Relaxed structures: Mg6La2Ge3

The outermost plane of Ge on both faces of a (10-10) film of Mg6La2Ge3 was replaced by Si, Sn or Pb. The film has 11 atoms in its cell. They relaxed, at the in-plane lattice that an earlier step gave it.

A (10-10) film of Mg6La2Ge3, about 7 Å thick (on the ordered crystal's own axes), relaxed in PBEsol (our DFT code):
11
Lattice="8.1961 0 0 0 4.3325 0 0 0 18.5433" pbc="T T F"
Ge 6.037 2.166 6.583
Mg 2.881 2.166 7.142
La 8.103 0 7.171
Mg 4.825 0 7.337
Mg 2.552 0 9.272
Ge 0.827 2.166 9.272
Mg 6.203 2.166 9.272
Mg 4.825 0 11.206
La 8.103 0 11.372
Mg 2.881 2.166 11.401
Ge 6.037 2.166 11.961

A (10-10) film of Mg6La2Ge3, about 7 Å thick (on the ordered crystal's own axes), relaxed in r2SCAN (our DFT code):
11
Lattice="8.1961 0 0 0 4.3325 0 0 0 18.5433" pbc="T T F"
Ge 5.988 2.166 6.579
La 8.099 0 7.113
Mg 2.91 2.166 7.142
Mg 4.827 0 7.381
Mg 2.535 0 9.272
Ge 0.857 2.166 9.272
Mg 6.236 2.166 9.272
Mg 4.827 0 11.162
La 8.099 0 11.43
Mg 2.91 2.166 11.401
Ge 5.988 2.166 11.964

A (10-10) film of Mg6La2Ge3, about 7 Å thick (on the ordered crystal's own axes), with Si for the outermost Ge, relaxed in PBEsol (our DFT code):
11
Lattice="8.1961 0 0 0 4.3325 0 0 0 18.3779" pbc="T T F"
Si 6.026 2.166 6.545
La 8.084 0 7.084
Mg 2.9 2.166 7.061
Mg 4.835 0 7.28
Mg 2.538 0 9.189
Ge 0.829 2.166 9.189
Mg 6.215 2.166 9.189
Mg 4.835 0 11.098
La 8.084 0 11.294
Mg 2.9 2.166 11.317
Si 6.026 2.166 11.833

A (10-10) film of Mg6La2Ge3, about 7 Å thick (on the ordered crystal's own axes), with Si for the outermost Ge, relaxed in r2SCAN (our DFT code):
11
Lattice="8.1961 0 0 0 4.3325 0 0 0 18.3779" pbc="T T F"
Si 5.967 2.166 6.541
La 8.077 0 7.026
Mg 2.936 2.166 7.055
Mg 4.841 0 7.359
Mg 2.509 0 9.189
Ge 0.859 2.166 9.189
Mg 6.264 2.166 9.189
Mg 4.841 0 11.019
Mg 2.936 2.166 11.323
La 8.077 0 11.352
Si 5.967 2.166 11.836

A (10-10) film of Mg6La2Ge3, about 7 Å thick (on the ordered crystal's own axes), with Si for the outermost Ge, relaxed in LDA (CP2K):
11
Lattice="8.1961 0 0 0 4.3325 0 0 0 18.3779" pbc="T T F"
Si 6.119 2.166 6.559
Mg 4.762 0 6.816
La 8.103 0 7.131
Mg 2.807 2.166 7.079
Mg 2.707 0 9.189
Ge 0.872 2.166 9.189
Mg 6.113 2.166 9.189
La 8.103 0 11.247
Mg 2.807 2.166 11.299
Mg 4.762 0 11.562
Si 6.119 2.166 11.819

A (10-10) film of Mg6La2Ge3, about 7 Å thick (on the ordered crystal's own axes), with Sn for the outermost Ge, relaxed in PBEsol (our DFT code):
11
Lattice="8.1961 0 0 0 4.3325 0 0 0 18.3779" pbc="T T F"
Sn 5.914 2.166 6.219
Mg 2.916 2.166 7.031
La 8.159 0 7.076
Mg 4.849 0 7.572
Mg 2.469 0 9.189
Ge 0.821 2.166 9.189
Mg 6.31 2.166 9.189
Mg 4.849 0 10.806
La 8.159 0 11.302
Mg 2.916 2.166 11.347
Sn 5.914 2.166 12.159

A (10-10) film of Mg6La2Ge3, about 7 Å thick (on the ordered crystal's own axes), with Sn for the outermost Ge, relaxed in r2SCAN (our DFT code):
11
Lattice="8.1961 0 0 0 4.3325 0 0 0 18.3779" pbc="T T F"
Sn 5.882 2.166 6.197
La 8.16 0 7.022
Mg 2.935 2.166 7.057
Mg 4.853 0 7.571
Mg 2.462 0 9.189
Ge 0.837 2.166 9.189
Mg 6.315 2.166 9.189
Mg 4.853 0 10.807
Mg 2.935 2.166 11.321
La 8.16 0 11.356
Sn 5.882 2.166 12.181

A (10-10) film of Mg6La2Ge3, about 7 Å thick (on the ordered crystal's own axes), with Sn for the outermost Ge, relaxed in LDA (CP2K):
11
Lattice="8.1961 0 0 0 4.3325 0 0 0 18.3779" pbc="T T F"
Sn 5.907 2.166 6.271
Mg 2.916 2.166 7.004
La 8.144 0 7.093
Mg 4.852 0 7.581
Mg 2.472 0 9.189
Ge 0.831 2.166 9.189
Mg 6.335 2.166 9.189
Mg 4.852 0 10.797
La 8.144 0 11.285
Mg 2.916 2.166 11.373
Sn 5.907 2.166 12.107

A (10-10) film of Mg6La2Ge3, about 7 Å thick (on the ordered crystal's own axes), with Pb for the outermost Ge, relaxed in PBEsol (our DFT code):
11
Lattice="8.1961 0 0 0 4.3325 0 0 0 18.3779" pbc="T T F"
Pb 5.887 2.166 6.034
Mg 2.892 2.166 7.023
La 8.191 0 7.099
Mg 4.853 0 7.582
Mg 2.487 0 9.189
Ge 0.829 2.166 9.189
Mg 6.311 2.166 9.189
Mg 4.853 0 10.796
La 8.191 0 11.279
Mg 2.892 2.166 11.355
Pb 5.887 2.166 12.344

A (10-10) film of Mg6La2Ge3, about 7 Å thick (on the ordered crystal's own axes), with Pb for the outermost Ge, relaxed in r2SCAN (our DFT code):
11
Lattice="8.1961 0 0 0 4.3325 0 0 0 18.3779" pbc="T T F"
Pb 5.851 2.166 5.994
La 8.194 0 7.051
Mg 2.914 2.166 7.057
Mg 4.859 0 7.578
Mg 2.486 0 9.189
Ge 0.844 2.166 9.189
Mg 6.31 2.166 9.189
Mg 4.859 0 10.8
La 8.194 0 11.327
Mg 2.914 2.166 11.321
Pb 5.851 2.166 12.384
